Relaxed structures: NaBiS2

Biaxial strain was applied to NaBiS2 in the (0001) plane. Positive strain is tensile. The atoms and the rest of the lattice relaxed, so that the only stress is the imposed one.

NaBiS2 (R-3m), -0.5% biaxial strain in the (0001) plane, relaxed in PBE (VASP):
{"group": "R-3m", "cell": {"a": 4.048, "c": 20.522}, "sites": [["Bi", "3a", 0, 0, 0], ["Na", "3b", 0, 0, 0.5], ["S", "6c", 0, 0, 0.254]]}

NaBiS2 (R-3m), -1% biaxial strain in the (0001) plane, relaxed in PBE (VASP):
{"group": "R-3m", "cell": {"a": 4.028, "c": 20.604}, "sites": [["Bi", "3a", 0, 0, 0], ["Na", "3b", 0, 0, 0.5], ["S", "6c", 0, 0, 0.2539]]}

NaBiS2 (R-3m), -1.5% biaxial strain in the (0001) plane, relaxed in PBE (VASP):
{"group": "R-3m", "cell": {"a": 4.008, "c": 20.686}, "sites": [["Bi", "3a", 0, 0, 0], ["Na", "3b", 0, 0, 0.5], ["S", "6c", 0, 0, 0.2538]]}

NaBiS2 (R-3m), -1.5% biaxial strain in the (0001) plane, other dimensions held, relaxed in PBE (VASP):
{"group": "R-3m", "cell": {"a": 4.008, "c": 20.439}, "sites": [["Bi", "3a", 0, 0, 0], ["Na", "3b", 0, 0, 0.5], ["S", "6c", 0, 0, 0.2532]]}
